CuZrF6 (P-3)

This crystal was built from CuZrF6 (R-3) by rearranging the Cu and Zr atoms into a pattern of space group P-3.

Method
r2SCAN: meta-GGA DFT (VASP), gave the structure
PBEsol: plane-wave DFT (GPAW), relaxed for itself
SevenNet-l3i5: machine-learned potential, relaxed for itself

Computing times, on virtual CPUs of a shared Intel Xeon server
Method | k-points | One run
r2SCAN (VASP) | 7×7×2 | not given
r2SCAN (GPAW) | 7×7×2 | 1.7 h on 8 CPUs
PBEsol (GPAW) | 7×7×2 | 26 min on 8 CPUs
mBEEF (VASP) | 7×7×2 | not given
HSE06 (VASP) | 4×4×1 | not given
SevenNet-l3i5 | n/a | 1.3 s on 1 CPU
PBEsol+DMFT (w2dynamics) | 8×8×2 | not given
One run is the wall time to compute the 24-atom cell from scratch, at fixed geometry with those k-points, plus any analysis of its bands, orbitals and charges, which differs between methods. DMFT's k-points and times are for primitive cells, which can have fewer atoms, and one run covers its bands and all the iterations of its loop.

An atom moved by 2.3 Å as the cell relaxed, so its bonds may not be those that it was built with. A machine-learned potential finds that this structure, once disturbed, distorts and gains at least 14 meV per atom. Under r2SCAN, the cell relaxed in another spin state than its last run found. The relaxed state has a net moment of 2.1 μB per cell, against 3.0, and lies 0.330 eV per cell higher. The last r2SCAN run on this cell left a force of 0.27 eV/Å, so it isn't at rest in the electronic state that this run found. r2SCAN often misses the gap of magnetic compounds like this one. The density of states is a broadened average over interpolated bands, and can be 20% or more from the value at the Fermi level itself. The spins were started parallel, and another order may lie lower.

Structure
Trigonal, P-3 (No. 147), with a = 5.365 Å, c = 13.542 Å
F 6g (0.3460, 0.0841, 0.5834), 6g (0.3471, 0.0020, 0.2461), 6g (0.0122, 0.6643, 0.0694)
Cu 2d (2/3, 1/3, 0.0087), 1a (0, 0, 0)
Zr 1b (0, 0, 1/2), 2d (1/3, 2/3, 0.2986)

Properties
Method | Formation energy (eV/atom) | Spin moment per atom (μB) | Volume per atom (Å³) | Density of states within 0.4 eV of E_F (states/eV per atom)
r2SCAN | −3.063 | 0.12 | 14.07 | 0.27
PBEsol | −2.784 | 0.12 | 15.04 | 0.28
SevenNet-l3i5 | −2.799 | n/a | 16.45 | n/a

It has no band gap in r2SCAN, and the states at the Fermi level are mainly Cu d. Dynamical mean-field theory (PBEsol+DMFT in w2dynamics; U = 9.4 eV and J = 0.98 eV on Cu d; a static U of 12 eV on F p) describes the paramagnet at 600 K. Such results depend on U and J, and a gap is typically 0.6 eV off. The paramagnet is an insulator, whose states are 86% Cu d just below the gap and 0% just above. It has a gap of about 3.5 eV and unscreened d moments of up to 1.0 μB.

Stability
At 0 K, SevenNet-l3i5 finds a vibration that is very soft or unstable. In r2SCAN another ordering, of space group R-3, lies 95 meV/atom lower.